Relaxed structures from a DFT study of Sr on Zr's site in ZrO2 (P42/nmc)

They can include metastable forms and reference structures, such as a clean host or a free molecule. Learned potentials proposed many of the starting structures, and made any amorphous part.

A periodic cell (O40SrZr19, charge -2), relaxed in r2SCAN:
60
Lattice="3.6008 7.2017 -5.2272 3.6008 7.2017 5.2272 7.2017 -3.6008 -5.2272" pbc="T T T"
O 9.871 2.53 -8.129
O 8.176 4.575 -7.565
Zr 6.343 4.514 -6.504
Zr 9.915 4.521 -6.496
O 6.43 2.678 -5.56
O 9.815 2.721 -5.535
O 6.363 6.341 -5.481
O 9.854 6.332 -5.528
O 13.574 9.824 -5.493
O 8.11 8.144 -5.033
O 11.541 8.134 -4.957
O 8.141 0.875 -4.939
O 4.715 4.487 -4.92
O 8.078 4.526 -4.921
Zr 8.104 6.366 -3.955
Zr 8.099 -0.961 -3.949
Zr 4.429 2.704 -3.89
Zr 8.095 2.701 -3.925
Zr 4.485 6.289 -3.924
Zr 11.689 6.324 -3.921
Zr 8.123 9.906 -3.928
Zr 11.706 9.894 -3.925
O 6.309 -0.711 -2.916
O 6.276 2.664 -2.926
O 9.918 2.728 -2.912
O 9.888 6.119 -2.91
O 6.309 6.189 -2.913
O 6.302 10.015 -2.916
O 9.935 10.109 -2.928
O 2.648 2.702 -2.816
O 4.29 8.093 -2.536
O 8.323 8.129 -2.539
O 4.458 0.958 -2.365
O 11.625 8.053 -2.361
O 8.117 0.994 -2.32
O 4.469 4.444 -2.316
O 8.081 4.385 -2.298
O 8.123 11.772 -2.311
Zr 6.282 0.947 -1.353
Zr 6.306 11.688 -1.354
Zr 2.694 0.899 -1.309
Zr 9.911 4.445 -1.34
Zr 2.65 4.49 -1.271
Zr 6.276 4.513 -1.349
Sr 6.309 8.102 -1.305
Zr 9.892 8.07 -1.266
O 2.645 2.663 -0.254
O 6.251 2.768 -0.281
O 9.971 6.268 -0.301
O 6.318 6.083 -0.081
O 6.307 10.119 -0.079
O 0.906 0.854 0.204
O 4.318 4.507 0.292
O 8.29 4.466 0.298
O 4.398 8.104 0.306
O 8.225 8.102 0.3
Zr 4.554 6.294 1.334
Zr 8.105 6.277 1.314
O 6.339 6.305 2.41
O 4.53 8.045 2.872

A periodic cell (O40SrZr19), relaxed in r2SCAN:
60
Lattice="3.6008 7.2017 -5.2272 3.6008 7.2017 5.2272 7.2017 -3.6008 -5.2272" pbc="T T T"
O 9.968 2.887 -8.096
O 7.989 4.53 -7.709
Zr 6.219 4.491 -6.561
Zr 9.56 4.548 -6.479
O 6.406 2.68 -5.594
O 9.772 2.731 -5.475
O 6.258 6.289 -5.508
O 9.781 6.383 -5.487
O 13.611 9.824 -5.509
O 8.003 8.148 -5.075
O 8.109 0.936 -5.042
O 4.635 4.397 -5.032
O 8.031 4.544 -5.013
O 11.597 8.198 -5.038
O 4.596 8.074 -4.676
Zr 8.105 -0.804 -4.009
Zr 8.081 2.73 -3.959
Zr 4.534 6.146 -4.015
Zr 8.111 9.889 -3.972
Zr 4.461 2.641 -3.924
Zr 8.154 6.385 -3.94
Zr 11.773 6.479 -3.921
Zr 11.763 9.98 -3.937
O 9.92 10.041 -2.979
O 6.37 -1.112 -2.895
O 6.265 2.705 -2.926
O 9.857 2.689 -2.895
O 6.298 6.236 -2.912
O 9.975 6.153 -2.922
O 6.287 9.965 -2.92
O 2.703 2.617 -2.832
O 8.415 8.092 -2.634
O 11.765 8.137 -2.461
O 4.516 0.829 -2.405
O 8.034 0.899 -2.427
O 4.449 4.513 -2.416
O 8.086 4.482 -2.4
O 8.055 11.742 -2.397
Zr 9.879 4.458 -1.371
Zr 6.274 4.552 -1.387
Zr 6.22 11.669 -1.37
Zr 2.709 0.885 -1.305
Zr 6.267 0.968 -1.326
Zr 2.718 4.548 -1.261
Sr 6.568 8.091 -1.325
Zr 9.993 8.075 -1.337
O 4.36 8.105 -1.082
O 2.609 2.722 -0.31
O 6.213 2.767 -0.324
O 10.057 6.271 -0.346
O 6.332 6.084 -0.064
O 6.263 10.089 -0.092
O 4.346 4.509 0.222
O 8.283 4.476 0.185
O 8.323 8.065 0.277
O 4.421 8.117 0.392
Zr 8.095 6.248 1.3
Zr 4.539 6.199 1.384
O 6.315 6.31 2.403
O 4.512 7.975 2.93

A periodic cell (O40SrZr19), relaxed in r2SCAN:
60
Lattice="3.6008 7.2017 -5.2272 3.6008 7.2017 5.2272 7.2017 -3.6008 -5.2272" pbc="T T T"
O 9.831 2.427 -8.167
O 8.163 4.521 -7.582
Zr 6.381 4.498 -6.489
Zr 9.914 4.584 -6.456
O 9.762 2.737 -5.558
O 6.205 6.293 -5.467
O 13.472 9.903 -5.499
O 6.376 2.729 -5.429
O 9.839 6.351 -5.419
O 8.007 8.136 -5.05
O 11.531 8.099 -4.952
O 8.125 0.908 -4.922
O 8.05 4.564 -4.923
Zr 8.097 -0.914 -3.953
Zr 8.122 2.718 -3.908
Zr 4.442 6.3 -3.943
Zr 8.018 6.396 -3.938
Zr 8.152 9.89 -3.923
Zr 11.72 10.049 -3.893
Zr 4.574 2.747 -3.82
Zr 11.544 6.171 -3.709
O 2.69 2.561 -2.998
O 9.988 2.693 -2.942
O 6.259 6.192 -2.878
O 6.316 10.088 -2.888
O 6.325 -0.744 -2.83
O 6.29 2.688 -2.818
O 9.729 6.152 -2.783
O 9.975 9.964 -2.806
O 4.242 8.027 -2.544
O 8.247 8.171 -2.545
O 8.255 11.763 -2.463
O 4.508 0.934 -2.363
O 4.476 4.43 -2.365
O 8.113 1.074 -2.329
O 8.066 4.322 -2.259
O 11.616 7.889 -2.298
Zr 6.44 11.911 -1.559
Zr 6.307 0.921 -1.359
Zr 2.685 0.909 -1.321
Zr 2.637 4.527 -1.287
Zr 6.262 4.509 -1.304
Zr 9.846 4.56 -1.25
Sr 6.235 8.196 -1.301
Zr 9.857 8.156 -1.286
O 2.626 2.692 -0.301
O 6.327 2.716 -0.166
O 9.903 6.366 -0.209
O 6.329 6.151 -0.097
O 5.384 10.712 -0.102
O 7.984 11.581 0.135
O 0.872 0.899 0.215
O 4.386 4.499 0.208
O 8.238 4.564 0.321
O 4.38 8.087 0.296
O 8.12 8.218 0.256
Zr 4.646 6.27 1.263
Zr 8.119 6.428 1.315
O 6.354 6.398 2.413
O 4.455 8.126 2.894

A periodic cell (O96SrZr47, charge -2), relaxed in r2SCAN:
144
Lattice="0 -7.2017 10.4544 7.2017 -10.8025 0 7.2017 10.8025 0" pbc="T T T"
O 0.924 0.897 0.18
O 4.471 0.901 0.181
O 4.498 -6.295 0.264
O 8.079 -6.303 0.276
O 4.509 -2.697 0.268
O 8.103 -2.704 0.29
O 11.69 -2.706 0.29
O 8.106 0.902 0.279
O 11.691 0.9 0.281
O 4.512 4.5 0.278
O 8.1 4.51 0.264
O 8.092 8.107 0.266
Zr 8.081 -8.138 1.294
Zr 4.497 -4.489 1.309
Zr 8.105 -4.513 1.327
Zr 11.692 -4.512 1.33
Zr 0.878 -0.872 1.294
Zr 4.517 -0.869 1.292
Zr 8.111 -0.906 1.317
Zr 11.685 -0.907 1.317
Zr 4.516 2.669 1.298
Zr 8.106 2.716 1.302
Zr 11.692 2.714 1.302
Zr 8.098 6.313 1.309
O 6.269 -7.966 2.314
O 9.897 -7.993 2.289
O 2.696 -4.486 2.318
O 6.296 -4.499 2.334
O 2.699 -1.003 2.283
O 6.325 -1.034 2.321
O 13.472 -1.032 2.317
O 9.899 2.687 2.338
O 6.326 2.847 2.31
O 6.3 6.304 2.333
O 9.897 -4.509 2.357
O 9.898 -0.885 2.369
O 7.883 -9.9 2.689
O 4.718 0.904 2.689
O 4.465 -6.26 2.88
O 8.097 -6.264 2.912
O 0.896 -2.726 2.902
O 4.498 -2.738 2.908
O 8.131 -2.74 2.906
O 11.667 -2.741 2.905
O 8.083 0.902 2.875
O 11.715 0.901 2.876
O 4.496 4.536 2.915
O 8.133 4.545 2.88
Zr 6.287 -9.904 3.928
Zr 2.697 -6.27 3.924
Zr 6.284 -6.301 3.914
Zr 9.895 -6.321 3.909
Zr 2.695 -2.679 3.9
Zr 6.303 -2.705 3.921
Zr 9.899 -2.736 3.95
Zr 13.492 -2.7 3.921
Sr 2.699 0.901 3.917
Zr 6.31 0.892 3.933
Zr 9.899 0.895 3.928
Zr 6.311 4.5 3.916
O 6.213 -11.694 4.935
O 6.221 -8.11 4.932
O 6.302 -4.504 4.944
O 13.504 -4.499 4.943
O 6.383 -0.896 4.94
O 6.396 2.689 4.925
O 9.899 2.72 4.928
O 9.907 -4.554 4.989
O 2.698 -4.452 4.961
O 9.903 -0.921 4.95
O 9.908 -7.907 5.165
O 2.701 -1.097 5.16
O 4.43 -9.903 5.511
O 7.974 -9.902 5.546
O 4.478 -6.281 5.484
O 7.966 -6.307 5.525
O 11.853 -6.307 5.533
O 0.761 -2.694 5.521
O 4.64 -2.696 5.525
O 8.126 -2.724 5.518
O 11.684 -2.722 5.516
O 4.63 0.899 5.547
O 8.172 0.894 5.511
O 8.12 4.523 5.484
Zr 4.5 -8.091 6.513
Zr 0.886 -4.487 6.52
Zr 4.509 -4.489 6.522
Zr 8.094 -4.521 6.539
Zr 11.706 -4.52 6.537
Zr 8.1 -0.909 6.531
Zr 11.703 -0.907 6.528
Zr 8.095 2.711 6.51
Zr 8.13 -11.706 6.556
Zr 8.13 -8.1 6.554
Zr 11.664 -8.101 6.556
Zr 4.467 -0.905 6.554
O 2.698 -8.096 7.545
O 2.697 -4.494 7.55
O 6.291 -11.711 7.571
O 6.292 -8.095 7.563
O 6.298 -4.499 7.575
O 9.9 -4.507 7.576
O 13.501 -4.499 7.575
O 6.305 -0.908 7.572
O 9.901 -0.912 7.567
O 6.308 2.707 7.562
O 9.899 -11.658 7.664
O 9.898 -8.143 7.667
O 8.11 -13.495 8.121
O 4.498 -9.902 8.11
O 8.093 -9.905 8.149
O 0.892 -6.299 8.068
O 4.503 -6.298 8.068
O 8.111 -6.307 8.123
O 11.687 -6.312 8.125
O 4.486 -2.694 8.123
O 8.097 -2.705 8.122
O 11.703 -2.705 8.122
O 4.503 0.903 8.149
O 8.101 0.9 8.109
Zr 2.697 -9.896 9.142
Zr 6.289 -9.902 9.15
Zr 2.696 -6.299 9.11
Zr 6.285 -6.305 9.124
Zr 13.513 -6.308 9.123
Zr 9.901 -2.693 9.14
Zr 6.309 0.899 9.147
Zr 6.302 -13.498 9.153
Zr 9.898 -9.911 9.184
Zr 9.898 -6.308 9.179
Zr 2.696 -2.698 9.175
Zr 6.296 -2.693 9.152
O 2.702 -8.099 10.145
O 6.294 -15.319 10.171
O 6.298 -11.7 10.178
O 9.895 -11.718 10.233
O 6.304 -8.089 10.176
O 9.899 -8.101 10.229
O 13.493 -8.092 10.175
O 2.693 -4.503 10.157
O 6.303 -4.513 10.17
O 9.899 -4.493 10.181
O 6.298 -0.897 10.18
O 9.902 -0.893 10.172

A periodic cell (O96SrZr47), relaxed in r2SCAN:
144
Lattice="0 -7.2017 10.4544 7.2017 -10.8025 0 7.2017 10.8025 0" pbc="T T T"
O 0.942 0.916 0.209
O 4.489 0.89 0.202
O 4.534 4.495 0.235
O 4.493 -6.293 0.252
O 8.117 -6.302 0.256
O 4.524 -2.693 0.29
O 8.114 -2.711 0.301
O 11.716 -2.682 0.265
O 8.129 0.901 0.27
O 11.693 0.911 0.258
O 8.1 4.51 0.259
O 8.091 8.117 0.279
Zr 8.099 -8.109 1.317
Zr 4.493 -4.497 1.318
Zr 8.071 -4.514 1.321
Zr 11.764 -4.492 1.27
Zr 0.88 -0.854 1.335
Zr 8.103 -0.912 1.307
Zr 11.705 -0.889 1.299
Zr 4.542 2.666 1.286
Zr 8.125 2.704 1.291
Zr 11.694 2.711 1.293
Zr 8.121 6.318 1.304
Zr 4.516 -0.867 1.353
O 6.276 -7.946 2.308
O 9.935 -4.54 2.313
O 2.694 -0.948 2.335
O 9.912 -0.897 2.336
O 9.905 2.67 2.333
O 6.347 2.785 2.347
O 6.348 6.358 2.332
O 9.936 -7.945 2.356
O 2.703 -4.489 2.354
O 6.267 -4.471 2.364
O 6.338 -1.016 2.368
O 13.468 -1.027 2.351
O 7.881 -9.879 2.715
O 4.676 0.912 2.717
O 4.606 4.577 2.798
O 4.456 -6.267 2.859
O 8.081 -6.204 2.861
O 8.139 -2.769 2.91
O 11.667 -2.766 2.884
O 0.906 -2.699 2.917
O 4.501 -2.697 2.916
O 8.09 0.888 2.883
O 11.722 0.905 2.864
O 8.141 4.532 2.869
Zr 10.003 -6.134 3.693
Zr 6.274 -9.947 3.948
Zr 6.267 -6.336 3.863
Zr 2.709 -6.225 3.936
Zr 2.705 -2.671 3.892
Zr 6.323 -2.714 3.947
Zr 9.912 -2.68 3.937
Zr 13.481 -2.744 3.914
Zr 6.301 0.902 3.911
Zr 9.906 0.913 3.914
Zr 6.366 4.457 3.887
Sr 2.655 0.965 3.988
O 6.146 -11.736 4.947
O 13.339 -4.597 4.936
O 9.899 -0.902 4.942
O 9.901 2.743 4.938
O 6.172 -8.135 4.953
O 8.967 -7.459 5.042
O 6.454 -4.582 4.981
O 9.801 -4.52 4.961
O 2.705 -4.434 4.997
O 6.329 -0.856 4.964
O 6.364 2.71 4.996
O 2.715 -1.126 5.176
O 11.514 -6.481 5.416
O 7.889 -13.557 5.518
O 4.397 -9.915 5.527
O 7.973 -6.443 5.467
O 4.48 -6.264 5.466
O 11.622 -2.768 5.526
O 4.715 -2.735 5.529
O 8.082 -2.662 5.52
O 4.552 0.945 5.539
O 8.18 0.924 5.506
O 8.124 4.537 5.476
O 7.945 -9.992 5.579
Zr 4.474 -8.087 6.472
Zr 11.695 -4.599 6.486
Zr 4.499 -0.914 6.542
Zr 8.104 -0.852 6.537
Zr 11.704 -0.938 6.538
Zr 8.166 2.727 6.506
Zr 8.129 -11.796 6.569
Zr 0.918 -4.507 6.573
Zr 4.518 -4.501 6.561
Zr 8.115 -4.407 6.556
Zr 7.998 -8.292 6.747
Zr 11.847 -8.136 6.651
O 9.933 -8.283 7.45
O 6.302 -11.766 7.593
O 6.176 -8.154 7.65
O 2.719 -8.11 7.581
O 9.909 -4.621 7.556
O 2.714 -4.489 7.591
O 6.319 -4.532 7.596
O 13.489 -4.549 7.554
O 6.337 -0.955 7.593
O 9.885 -1.002 7.572
O 6.409 2.688 7.631
O 9.905 -11.636 7.655
O 8.128 -13.524 8.114
O 4.475 -10.014 8.138
O 8.096 -6.44 8.115
O 11.728 -6.387 8.093
O 0.929 -6.281 8.083
O 4.503 -6.274 8.076
O 8.119 -2.823 8.11
O 11.702 -2.767 8.112
O 4.494 -2.69 8.102
O 4.579 0.889 8.145
O 8.133 0.855 8.115
O 8.056 -9.886 8.194
Zr 6.3 -13.5 9.137
Zr 6.286 -6.316 9.149
Zr 9.901 -6.283 9.148
Zr 6.299 -2.707 9.149
Zr 9.923 -2.673 9.144
Zr 2.709 -9.888 9.171
Zr 6.234 -9.913 9.217
Zr 9.942 -9.927 9.156
Zr 2.724 -6.298 9.156
Zr 13.547 -6.288 9.151
Zr 2.722 -2.699 9.197
Zr 6.358 0.907 9.192
O 9.91 -8.103 10.137
O 6.313 -15.307 10.178
O 6.308 -11.724 10.218
O 9.937 -11.707 10.22
O 2.71 -8.103 10.185
O 6.317 -8.096 10.226
O 13.515 -8.074 10.21
O 2.731 -4.502 10.21
O 6.303 -4.523 10.194
O 9.899 -4.497 10.168
O 6.307 -0.903 10.194
O 9.904 -0.891 10.197

A periodic cell (O40SrZr19), relaxed in HSE06:
60
Lattice="3.6008 7.2017 -5.2272 3.6008 7.2017 5.2272 7.2017 -3.6008 -5.2272" pbc="T T T"
O 9.825 2.421 -8.18
O 8.165 4.519 -7.565
Zr 6.383 4.497 -6.486
Zr 9.914 4.576 -6.448
O 9.775 2.733 -5.563
O 6.208 6.294 -5.482
O 13.481 9.906 -5.513
O 6.381 2.729 -5.444
O 9.822 6.353 -5.441
O 12.562 7.125 -5.332
O 4.389 4.382 -5.078
O 7.996 8.142 -5.037
O 8.128 0.913 -4.908
O 8.048 4.561 -4.907
O 11.553 8.072 -4.941
Zr 8.099 -0.914 -3.961
Zr 8.12 2.719 -3.898
Zr 4.437 6.301 -3.944
Zr 8.019 6.397 -3.942
Zr 8.156 9.885 -3.92
Zr 11.72 10.057 -3.895
Zr 4.569 2.751 -3.811
Zr 11.547 6.166 -3.703
O 2.689 2.557 -3.003
O 9.992 2.679 -2.951
O 6.331 -0.726 -2.85
O 6.257 6.185 -2.9
O 6.316 10.089 -2.895
O 6.287 2.693 -2.832
O 9.726 6.136 -2.802
O 9.975 9.974 -2.822
O 4.232 8.024 -2.534
O 8.257 8.171 -2.539
O 8.259 11.772 -2.453
O 4.511 0.939 -2.352
O 4.468 4.424 -2.355
O 8.112 1.091 -2.315
O 11.611 7.882 -2.279
O 8.065 4.315 -2.237
Zr 6.44 11.916 -1.564
Zr 6.306 0.92 -1.36
Zr 2.685 0.914 -1.325
Zr 2.633 4.526 -1.284
Zr 6.253 4.501 -1.314
Sr 6.234 8.178 -1.312
Zr 9.858 8.16 -1.283
Zr 9.843 4.572 -1.249
O 2.611 2.695 -0.315
O 6.333 2.716 -0.18
O 9.902 6.376 -0.222
O 6.327 6.132 -0.105
O 0.871 0.899 0.227
O 4.389 4.487 0.217
O 8.262 4.57 0.344
O 4.382 8.085 0.307
O 8.114 8.224 0.267
Zr 4.647 6.258 1.254
Zr 8.124 6.437 1.316
O 6.357 6.414 2.397
O 4.454 8.137 2.911

A periodic cell (O40SrZr19, charge -2), relaxed in HSE06:
60
Lattice="3.6008 7.2017 -5.2272 3.6008 7.2017 5.2272 7.2017 -3.6008 -5.2272" pbc="T T T"
O 9.869 2.52 -8.147
O 8.175 4.576 -7.552
Zr 6.343 4.516 -6.503
Zr 9.915 4.518 -6.501
O 6.431 2.682 -5.573
O 9.811 2.716 -5.552
O 6.369 6.339 -5.495
O 9.853 6.33 -5.541
O 13.576 9.826 -5.509
O 8.105 8.144 -5.016
O 8.142 0.879 -4.925
O 4.716 4.49 -4.903
O 8.079 4.523 -4.913
O 11.532 8.133 -4.933
Zr 8.096 -0.961 -3.951
Zr 8.105 6.361 -3.954
Zr 4.429 2.704 -3.893
Zr 8.096 2.703 -3.925
Zr 4.485 6.296 -3.924
Zr 11.69 6.318 -3.921
Zr 8.122 9.907 -3.924
Zr 11.706 9.898 -3.925
O 6.305 -0.706 -2.932
O 6.276 2.664 -2.936
O 9.918 2.73 -2.926
O 9.891 6.116 -2.927
O 6.309 6.186 -2.923
O 6.3 10.018 -2.926
O 9.937 10.116 -2.942
O 2.651 2.699 -2.83
O 4.278 8.096 -2.526
O 8.334 8.123 -2.533
O 4.46 0.962 -2.349
O 8.114 0.999 -2.302
O 4.472 4.441 -2.302
O 8.086 4.384 -2.28
O 11.629 8.051 -2.345
O 8.124 11.77 -2.296
Zr 6.283 0.943 -1.351
Zr 6.307 11.693 -1.353
Zr 2.69 0.897 -1.309
Zr 9.915 4.448 -1.34
Zr 2.651 4.488 -1.272
Zr 6.282 4.511 -1.345
Sr 6.305 8.101 -1.308
Zr 9.894 8.073 -1.268
O 2.645 2.664 -0.269
O 6.246 2.765 -0.294
O 9.97 6.27 -0.315
O 6.315 6.072 -0.088
O 6.304 10.131 -0.088
O 0.91 0.856 0.219
O 4.315 4.506 0.309
O 8.3 4.466 0.315
O 4.393 8.101 0.312
O 8.223 8.104 0.307
Zr 4.555 6.294 1.336
Zr 8.103 6.279 1.311
O 6.34 6.308 2.394
O 4.53 8.041 2.882

A periodic cell (O40SrZr19, charge -1, net moment 1 μB), relaxed in HSE06:
60
Lattice="3.6008 7.2017 -5.2272 3.6008 7.2017 5.2272 7.2017 -3.6008 -5.2272" pbc="T T T"
O 9.877 2.492 -8.16
O 8.188 4.526 -7.589
Zr 6.382 4.497 -6.563
Zr 9.923 4.545 -6.489
O 9.849 2.736 -5.555
O 6.363 2.712 -5.535
O 6.226 6.262 -5.474
O 9.836 6.338 -5.507
O 13.568 9.866 -5.524
O 8.075 4.531 -4.961
O 7.995 8.092 -4.993
O 11.583 8.101 -4.96
O 8.117 0.909 -4.946
O 4.567 4.45 -4.909
Zr 8.102 2.724 -3.958
Zr 8.1 -0.908 -3.947
Zr 8.074 6.332 -3.911
Zr 11.652 6.336 -3.873
Zr 4.466 6.384 -3.914
Zr 8.114 9.881 -3.95
Zr 11.709 9.867 -3.929
Zr 4.486 2.619 -3.795
O 6.298 -0.743 -2.903
O 6.331 2.672 -2.901
O 9.9 2.704 -2.939
O 9.897 6.115 -2.907
O 6.268 6.193 -2.901
O 6.308 10.031 -2.93
O 9.936 10.067 -2.924
O 2.631 2.628 -2.848
O 4.286 8.085 -2.533
O 8.337 8.1 -2.526
O 8.103 0.949 -2.344
O 4.486 0.997 -2.307
O 4.483 4.371 -2.282
O 8.081 4.452 -2.325
O 11.633 8.044 -2.341
O 8.161 11.814 -2.335
Zr 6.324 11.795 -1.463
Zr 2.679 0.886 -1.29
Zr 6.307 0.917 -1.338
Zr 2.682 4.497 -1.28
Zr 6.283 4.498 -1.317
Zr 9.903 4.483 -1.343
Sr 6.328 8.141 -1.294
Zr 9.893 8.106 -1.257
O 2.637 2.682 -0.278
O 6.222 2.718 -0.272
O 9.938 6.277 -0.299
O 6.294 6.092 -0.083
O 6.568 10.264 -0.108
O 0.908 0.905 0.217
O 8.227 4.44 0.27
O 4.331 4.502 0.312
O 8.227 8.075 0.333
O 4.44 8.16 0.303
Zr 8.124 6.244 1.283
Zr 4.595 6.307 1.323
O 6.389 6.332 2.403
O 4.509 7.989 2.886

A periodic cell (O40SrZr19), relaxed in DD-RSH-CAM:
60
Lattice="3.6008 7.2017 -5.2272 3.6008 7.2017 5.2272 7.2017 -3.6008 -5.2272" pbc="T T T"
O 9.822 2.413 -8.194
O 8.169 4.517 -7.551
Zr 6.385 4.499 -6.485
Zr 9.915 4.571 -6.443
O 9.768 2.73 -5.573
O 6.383 2.73 -5.457
O 6.213 6.297 -5.496
O 9.814 6.353 -5.459
O 13.487 9.911 -5.528
O 12.551 7.135 -5.328
O 4.392 4.388 -5.059
O 7.988 8.145 -5.024
O 8.128 0.914 -4.897
O 8.045 4.56 -4.895
O 11.549 8.068 -4.931
Zr 8.101 -0.913 -3.964
Zr 8.121 2.718 -3.895
Zr 4.433 6.304 -3.948
Zr 8.022 6.396 -3.945
Zr 8.158 9.883 -3.917
Zr 11.723 10.063 -3.896
Zr 4.565 2.754 -3.808
Zr 11.553 6.162 -3.702
O 2.691 2.551 -3.012
O 9.995 2.667 -2.962
O 6.334 -0.714 -2.868
O 6.254 6.184 -2.914
O 6.316 10.086 -2.903
O 6.287 2.695 -2.845
O 9.727 6.125 -2.818
O 9.977 9.982 -2.838
O 4.223 8.021 -2.526
O 8.266 8.171 -2.531
O 8.26 11.779 -2.437
O 4.514 0.942 -2.34
O 8.113 1.101 -2.306
O 4.465 4.414 -2.338
O 11.609 7.876 -2.266
O 8.066 4.314 -2.224
Zr 6.435 11.921 -1.564
Zr 6.31 0.92 -1.363
Zr 2.687 0.915 -1.327
Zr 2.631 4.526 -1.283
Zr 6.251 4.494 -1.318
Sr 6.234 8.164 -1.317
Zr 9.86 8.163 -1.281
Zr 9.841 4.579 -1.25
O 2.603 2.696 -0.328
O 6.333 2.717 -0.195
O 9.902 6.38 -0.236
O 6.323 6.118 -0.113
O 0.872 0.901 0.238
O 4.385 4.482 0.233
O 4.381 8.081 0.317
O 8.114 8.225 0.278
O 8.279 4.574 0.361
Zr 4.653 6.25 1.255
Zr 8.127 6.442 1.315
O 6.361 6.421 2.384
O 4.454 8.145 2.922

A periodic cell (O40SrZr19, charge -2), relaxed in DD-RSH-CAM:
60
Lattice="3.6008 7.2017 -5.2272 3.6008 7.2017 5.2272 7.2017 -3.6008 -5.2272" pbc="T T T"
O 9.868 2.51 -8.164
O 8.174 4.58 -7.539
Zr 6.344 4.515 -6.5
Zr 9.911 4.518 -6.494
O 6.431 2.684 -5.582
O 9.806 2.715 -5.566
O 9.853 6.332 -5.556
O 6.374 6.337 -5.507
O 13.579 9.828 -5.526
O 8.099 8.144 -5.004
O 8.142 0.879 -4.912
O 4.72 4.491 -4.889
O 8.078 4.524 -4.899
O 11.52 8.136 -4.916
Zr 8.095 -0.96 -3.955
Zr 8.11 6.364 -3.96
Zr 4.431 2.708 -3.886
Zr 8.097 2.701 -3.927
Zr 4.483 6.292 -3.925
Zr 11.69 6.323 -3.922
Zr 8.123 9.905 -3.93
Zr 11.703 9.897 -3.923
O 9.935 10.124 -2.955
O 6.306 -0.7 -2.949
O 6.279 2.663 -2.948
O 9.918 2.731 -2.939
O 9.894 6.109 -2.943
O 6.31 6.19 -2.932
O 6.3 10.015 -2.934
O 2.648 2.692 -2.842
O 4.266 8.096 -2.521
O 8.346 8.122 -2.524
O 4.461 0.968 -2.339
O 8.113 1.003 -2.286
O 4.467 4.44 -2.288
O 8.086 4.384 -2.27
O 11.63 8.046 -2.326
O 8.127 11.769 -2.282
Zr 6.281 0.944 -1.353
Zr 6.278 4.506 -1.351
Zr 6.308 11.694 -1.355
Zr 2.695 0.899 -1.308
Zr 9.914 4.45 -1.344
Zr 2.652 4.487 -1.269
Sr 6.305 8.102 -1.308
Zr 9.898 8.075 -1.262
O 2.639 2.664 -0.281
O 6.242 2.767 -0.308
O 9.972 6.267 -0.328
O 6.318 6.06 -0.094
O 6.305 10.141 -0.093
O 0.917 0.853 0.229
O 4.308 4.505 0.328
O 8.31 4.465 0.329
O 4.394 8.1 0.319
O 8.22 8.105 0.315
Zr 4.554 6.29 1.337
Zr 8.103 6.278 1.314
O 6.339 6.313 2.384
O 4.531 8.035 2.892

A periodic cell (O40SrZr19, charge -1, net moment 1 μB), relaxed in DD-RSH-CAM:
60
Lattice="3.6008 7.2017 -5.2272 3.6008 7.2017 5.2272 7.2017 -3.6008 -5.2272" pbc="T T T"
O 9.872 2.448 -8.184
O 8.204 4.539 -7.581
Zr 6.399 4.517 -6.556
Zr 9.914 4.566 -6.467
O 6.473 2.701 -5.595
O 9.818 2.751 -5.581
O 6.285 6.305 -5.479
O 9.826 6.362 -5.503
O 13.657 9.823 -5.53
O 7.991 8.121 -4.977
O 11.597 8.09 -4.974
O 8.123 0.898 -4.947
O 8.08 4.555 -4.945
O 4.799 4.464 -4.822
Zr 8.078 2.736 -3.97
Zr 8.117 9.889 -3.958
Zr 8.096 -0.891 -3.949
Zr 11.575 6.334 -3.864
Zr 4.443 6.43 -3.921
Zr 8.034 6.359 -3.92
Zr 11.696 9.842 -3.919
Zr 4.423 2.619 -3.777
O 9.882 2.686 -2.955
O 9.926 10.116 -2.96
O 6.285 -0.728 -2.911
O 2.568 2.594 -2.891
O 6.319 2.673 -2.932
O 9.859 6.075 -2.907
O 6.243 6.177 -2.903
O 6.309 10.037 -2.935
O 4.27 8.078 -2.52
O 8.338 8.102 -2.515
O 8.085 0.935 -2.358
O 11.593 8.039 -2.355
O 4.475 1.043 -2.28
O 8.062 4.417 -2.305
O 8.169 11.863 -2.287
O 4.444 4.304 -2.242
Zr 6.304 11.776 -1.493
Zr 6.299 0.931 -1.362
Zr 6.257 4.484 -1.351
Zr 2.668 0.898 -1.295
Zr 2.647 4.514 -1.263
Zr 9.883 4.453 -1.345
Sr 6.326 8.145 -1.277
Zr 9.878 8.092 -1.232
O 2.616 2.691 -0.297
O 6.226 2.724 -0.286
O 9.947 6.261 -0.304
O 6.718 10.316 -0.151
O 6.3 6.058 -0.087
O 0.918 0.92 0.225
O 8.295 4.404 0.288
O 4.289 4.512 0.346
O 8.242 8.066 0.349
O 4.427 8.165 0.312
Zr 8.133 6.209 1.272
Zr 4.601 6.304 1.355
O 6.409 6.349 2.393
O 4.489 7.943 2.905
